Crystal record: Ca3Zn11 (Immm)

The starting structure is a calculated one from the Open Quantum Materials Database.

The geometry is from PBEsol (420 eV cutoff) under symmetry constraints. Values from the hybrid HSE06, the machine-learned potential SevenNet-0 and r2SCAN follow a separate relaxation.

Computing times, on virtual CPUs of a shared AMD EPYC server
Method | k-points | One run
PBEsol | 8×8×8 | 2.1 min on 1 CPU
r2SCAN | 8×8×8 | 64 s on 2 CPUs
HSE06 | 8×8×8 | 2.2 min on 16 CPUs
SevenNet-0 | n/a | under 1 s on 1 CPU
One run is the wall time to compute the 14-atom cell from scratch, at fixed geometry with those k-points, plus any analysis of its bands, orbitals and charges, which differs between methods.

HSE06 tends to make a metal's bands too wide and its moments too large, so a GGA is often nearer to measurement. The density of states is a broadened average over interpolated bands, and can be 20% or more from the value at the Fermi level itself.

Orthorhombic, Immm (No. 71), with a = 4.319 Å, b = 8.883 Å, c = 12.861 Å
Ca 2a (0, 0, 0), 4i (0, 0, 0.2970)
Zn 2d (0, 1/2, 0), 4h (0, 0.190, 1/2), 8l (0, 0.285, 0.1314), 8l (0, 0.356, 0.3355)

Property | PBEsol | HSE06 | SevenNet-0 | r2SCAN
Formation energy (eV/atom) | −0.242 | −0.223 | −0.264 | −0.266
Volume per atom (Å³) | 17.62 | 18.96 | 18.94 | 18.03
Bulk modulus (GPa) | 65 | n/a | 51 | 63
Density of states within 0.4 eV of E_F (states/eV per atom) | 0.38 | 0.32 | n/a | 0.35
Shear modulus (GPa) | 33 | n/a | 13 | 32
Debye temperature from elasticity (K) | 306 | n/a | 202 | 304

It has no band gap in PBEsol. It has none in HSE06 either.

At 0 K, PBEsol finds no imaginary vibration at the zone centre.